Computed properties of Al7N2P2Sb3 (R3m)

This crystal was built from In7N2P2Sb3 (R3m; itself made from InP by substitution) by replacing In by Al.

We optimised the atoms and lattice with plane-wave r2SCAN in VASP, keeping the symmetry. For comparison we relaxed it with PBEsol (VASP) and the machine-learned potential PET-OMat-S.

Computing times, on virtual CPUs of a shared Intel Xeon server
Method | k-points | One run
r2SCAN (VASP) | 10×10×10 | 3.7 min on 12 CPUs
PBEsol (VASP) | 10×10×10 | 3.4 min on 6 CPUs
PET-OMat-S | n/a | under 1 s on 1 CPU
One run is the wall time to compute the 14-atom cell from scratch, at fixed geometry with those k-points, plus any analysis of its bands, orbitals and charges, which differs between methods.

A machine-learned potential finds that this structure, once disturbed, distorts and gains at least 194 meV per atom. The formation energy's elemental references include orthorhombic P. The density of states is a broadened average over interpolated bands, and can be 20% or more from the value at the Fermi level itself.

The crystal is trigonal (R3m). Its primitive cell in extended XYZ format, in Å:
14
Lattice="1.9347 3.3509 0 -1.9347 3.3509 0 0 -2.234 22.5419" pbc="T T T"
N 0 2.234 13.398
N 0 4.468 11.048
P 0 0 16.117
P 0 2.234 4.388
Al 0 4.468 22.294
Al 0 0 18.448
Al 0 2.234 15.268
Al 0 4.468 12.9
Al 0 0 10.612
Al 0 2.234 6.751
Al 0 4.468 3.615
Sb 0 4.468 19.677
Sb 0 0 7.955
Sb 0 4.468 0.96

Property | Method and value
Formation energy (eV/atom) | r2SCAN gives −0.292, PBEsol gives −0.187, PET-OMat-S gives −0.208
Volume per atom (Å³) | r2SCAN gives 20.88, PBEsol gives 20.55, PET-OMat-S gives 21.07
Density of states within 0.4 eV of E_F (states/eV per atom) | r2SCAN gives 0.12, PBEsol gives 0.19

It has no band gap in r2SCAN.

At 0 K, PET-OMat-S finds it unstable against strain.